Relaxed structures: LuInO3

Films of LuInO3 were cut with (0001) or (10-11) faces. Each has the bulk's composition, and bare surfaces. Indices refer to the conventional cell of the ordered crystal (R-3). On the hexagonal axes of the simpler crystal in which In and Lu aren't told apart, (0001) is of the type {0001}. The in-plane lattice was held at the bulk's, and all atoms relaxed.

LuInO3 (R-3), relaxed in RPBE (SIESTA):
{"group": "R-3", "cell": {"a": 5.707, "c": 15.067}, "sites": [["In", "6c", 0, 0, 0.3568], ["Lu", "6c", 0, 0, 0.1417], ["O", "18f", 0.0031, 0.706, 0.2498]]}

The (0001) surface of LuInO3 (R-3), 9.8 Å film, relaxed in r2SCAN (VASP):
20
Lattice="5.5891 0 0 -2.7945 4.8403 0 0 0 22.0313" pbc="T T F"
Lu 2.795 1.613 6.824
O 0.825 1.535 7.326
O -1.878 3.358 7.326
O 1.052 4.787 7.326
In 0 3.227 8.285
In 0 0 8.688
O -0.831 1.748 9.749
O 1.697 3.246 9.749
O -0.865 4.687 9.749
Lu 2.795 1.613 10.687
Lu 0 3.227 11.345
O 3.66 0.154 12.282
O 1.098 1.594 12.282
O 3.626 3.093 12.282
In 0 0 13.343
In 2.795 1.613 13.746
O 1.742 0.053 14.705
O 4.672 1.482 14.705
O 1.969 3.305 14.705
Lu 0 3.227 15.208

The (0001) surface of LuInO3 (R-3), 9.8 Å film, relaxed in PBEsol (VASP):
20
Lattice="5.5768 0 0 -2.7884 4.8296 0 0 0 22.0313" pbc="T T F"
Lu 2.788 1.61 6.856
O 0.825 1.527 7.338
O -1.878 3.352 7.338
O 1.053 4.78 7.338
In 0 3.22 8.293
In 0 0 8.703
O -0.833 1.746 9.761
O 1.693 3.236 9.761
O -0.86 4.678 9.761
Lu 2.788 1.61 10.685
Lu 0 3.22 11.346
O 3.649 0.152 12.271
O 1.096 1.594 12.271
O 3.621 3.084 12.271
In 0 0 13.328
In 2.788 1.61 13.738
O 1.735 0.05 14.693
O 4.666 1.478 14.693
O 1.964 3.302 14.693
Lu 0 3.22 15.176

The (10-11) surface of LuInO3 (R-3), 9.2 Å film, relaxed in r2SCAN (VASP):
20
Lattice="5.8771 0.0061 0 -2.6627 4.914 0 0 0 21.7321" pbc="T T F"
O 3.889 1.137 6.56
Lu 1.489 4.052 7.028
O 0.829 2.03 7.494
In -1.221 2.413 7.934
O 3.171 3.942 8.295
O 0.143 4.313 8.715
In 1.204 0.726 9.145
O 4.978 1.383 9.753
Lu 1.768 4.132 10.219
O 2.018 2.024 10.668
O -2.012 4.337 11.064
Lu 4.115 2.235 11.513
O 3.568 0.069 11.979
In 1.465 0.721 12.587
O -0.136 2.048 13.017
O 2.713 2.424 13.437
In 1.228 3.948 13.798
O -0.822 4.331 14.238
Lu 4.395 2.314 14.704
O 4.658 0.316 15.172

The (10-11) surface of LuInO3 (R-3), 9.2 Å film, relaxed in PBEsol (VASP):
20
Lattice="5.853 0.0001 0 -2.6568 4.9032 0 0 0 21.7321" pbc="T T F"
O 3.849 1.12 6.567
Lu 1.476 4.04 7.043
O 0.819 2.023 7.49
In -1.229 2.398 7.939
O 3.149 3.931 8.301
O 0.142 4.296 8.723
In 1.201 0.726 9.145
O 4.957 1.37 9.76
Lu 1.752 4.116 10.225
O 2.011 2.019 10.674
O -2.011 4.324 11.058
Lu 4.101 2.227 11.507
O 3.553 0.069 11.972
In 1.456 0.713 12.587
O -0.142 2.047 13.009
O 2.704 2.412 13.431
In 1.229 3.945 13.793
O -0.818 4.32 14.242
Lu 4.378 2.303 14.689
O 4.661 0.319 15.165

The (10-11) surface of LuInO3 (R-3), 9.2 Å film, relaxed in RPBE (SIESTA):
20
Lattice="6.0067 0.0092 0 -2.7189 5.0178 0 0 0 21.7321" pbc="T T F"
O 3.892 1.077 6.407
Lu 1.481 4.114 6.998
O 0.779 2.057 7.367
In 4.683 2.366 7.815
O 3.236 3.989 8.232
O 0.187 4.415 8.727
In 1.236 0.739 9.09
O 5.088 1.385 9.716
Lu 1.804 4.221 10.251
O 2.074 2.079 10.648
O -2.064 4.418 11.084
Lu 4.212 2.285 11.481
O 3.647 0.103 12.016
In 1.493 0.74 12.642
O -0.177 2.082 13.005
O 2.781 2.517 13.5
In 1.334 4.139 13.917
O -0.769 4.439 14.365
Lu 4.535 2.392 14.734
O 4.844 0.411 15.325
